Computed properties of AgAuIn4 (P4/nbm)

AgAuIn4 was modelled from AgIn2 (I4/mcm) by making a 1 + 1 superlattice of Ag and Au (001) planes.

r2SCAN: meta-GGA DFT (VASP), gave the structure
PBEsol: plane-wave DFT (VASP), relaxed for itself
PET-MAD-S 1.6: machine-learned potential, relaxed for itself

Computing times, on virtual CPUs of a shared Intel Xeon server
Method | k-points | One run
r2SCAN (VASP) | 5×4×4 | not given
r2SCAN (GPAW) | 5×4×4 | 8.3 min on 8 CPUs
PBEsol (VASP) | 5×4×4 | not given
r2SCAN-L (VASP) | 5×4×4 | not given
PET-MAD-S 1.6 | n/a | under 1 s on 1 CPU
One run is the wall time to compute the 12-atom cell from scratch, at fixed geometry with those k-points, plus any analysis of its bands, orbitals and charges, which differs between methods.

The density of states is a broadened average over interpolated bands, and can be 20% or more from the value at the Fermi level itself.

The crystal is tetragonal (P4/nbm). Its primitive cell in fractional coordinates:
a, b, c = 5.759, 6.822, 6.822 Å; α, β, γ = 90°, 90°, 90°
Au 0.25 0 0
Au 0.25 0.5 0.5
Ag 0.75 0.5 0.5
Ag 0.75 0 0
In 0.0028 0.8457 0.3457
In 0.4972 0.3457 0.8457
In 0.0028 0.1543 0.6543
In 0.4972 0.6543 0.1543
In 0.0028 0.6543 0.8457
In 0.4972 0.1543 0.3457
In 0.0028 0.3457 0.1543
In 0.4972 0.8457 0.6543

At 0 K, PET-MAD-S 1.6 finds no imaginary vibration at the zone centre.

Formation energy (eV/atom): r2SCAN gives −0.130, PBEsol gives −0.128, PET-MAD-S 1.6 gives −0.108
Volume per atom (Å³): r2SCAN gives 22.33, PBEsol gives 21.71, PET-MAD-S 1.6 gives 22.46
Bulk modulus (GPa): PET-MAD-S 1.6 gives 55
Density of states within 0.4 eV of E_F (states/eV per atom): r2SCAN gives 0.33, PBEsol gives 0.35

It has no band gap in r2SCAN. With 7×6×6 k-points in place of 5×4×4, r2SCAN gives a density of states within 0.4 eV of E_F of 0.37 states/eV per atom.